Crystal record: Cd3HgZnSe5 (Cc)

This crystal was built from Cd3HgZnTe5 (Cm; itself made from CdTe by substitution) by replacing Te by Se, then rearranging the Zn and Hg atoms into a pattern of space group Cc.

We optimised the atoms and lattice with plane-wave r2SCAN in our DFT code, keeping the symmetry. We then ran the hybrid HSE06 (VASP) on the result. For comparison we relaxed it with PBEsol (our DFT code).

Computing times, on virtual CPUs of a shared Intel Xeon (Granite Rapids) server
Method | k-points | One run
r2SCAN (our DFT code) | 3×4×2 | 2.5 min on 6 CPUs
r2SCAN (VASP) | 3×4×2 | not given
PBEsol (our DFT code) | 3×4×2 | 5.8 min on 2 CPUs
HSE06 (VASP) | 2×2×1 | not given
One run is the wall time to compute the 20-atom cell from scratch, at fixed geometry with those k-points, plus any analysis of its bands, orbitals and charges, which differs between methods.

Spin-orbit coupling is left out of the properties listed below, though the crystal holds Hg.

data_Cd3HgZnSe5
_symmetry_space_group_name_H-M 'Cc'
_symmetry_Int_Tables_number 9
_cell_length_a 7.392
_cell_length_b 21.414
_cell_length_c 7.393
_cell_angle_alpha 90
_cell_angle_beta 109.3
_cell_angle_gamma 90
loop_
_atom_site_label
_atom_site_fract_x
_atom_site_fract_y
_atom_site_fract_z
Zn1 0.4493 0.351 0.0028
Hg1 0.4513 0.1544 0.0013
Cd1 0.4502 0.549 0.0024
Cd2 0.451 0.0524 0.5024
Cd3 0.4488 0.7487 0.0027
Se1 0.3309 0.4445 0.122
Se2 0.3288 0.0502 0.1246
Se3 0.3351 0.6488 0.1488
Se4 0.3031 0.1515 0.6175
Se5 0.328 0.2585 0.1232

Property | r2SCAN | HSE06 | PBEsol
Band gap (eV) | 0.75 | 1.28 | 0.25
Formation energy (eV/atom) | −0.671 | n/a | −0.510
Volume per atom (Å³) | 27.61 | n/a | 26.97
Harmonic-mean electron mass (m_e) | 0.073 | n/a | n/a
Harmonic-mean hole mass (m_e) | 0.19 | n/a | n/a

In r2SCAN the gap is direct in this ordered cell; the valence edge is mainly Se p; the conduction edge is mainly Cd s and Se s.

At 0 K, the machine-learned potential PET-OMAD-S finds no imaginary vibration in a supercell of 80 atoms.